Relaxed structures: SiC

Biaxial strain was applied to SiC in the (111) plane. Positive strain is tensile. The atoms and the rest of the lattice relaxed, so that the only stress is the imposed one.

SiC (F-43m), +3% biaxial strain in the (111) plane, relaxed in PBEsol (Quantum ESPRESSO):
{"group": "R3m", "cell": {"a": 3.173, "c": 7.499}, "sites": [["C", "3a", 0, 0, 0.0011], ["Si", "3a", 0, 0, 0.7489]]}

SiC (F-43m), +3% biaxial strain in the (111) plane, other dimensions held, relaxed in PBEsol (Quantum ESPRESSO):
{"group": "R3m", "cell": {"a": 3.173, "c": 7.545}, "sites": [["C", "3a", 0, 0, 0.0008], ["Si", "3a", 0, 0, 0.7492]]}
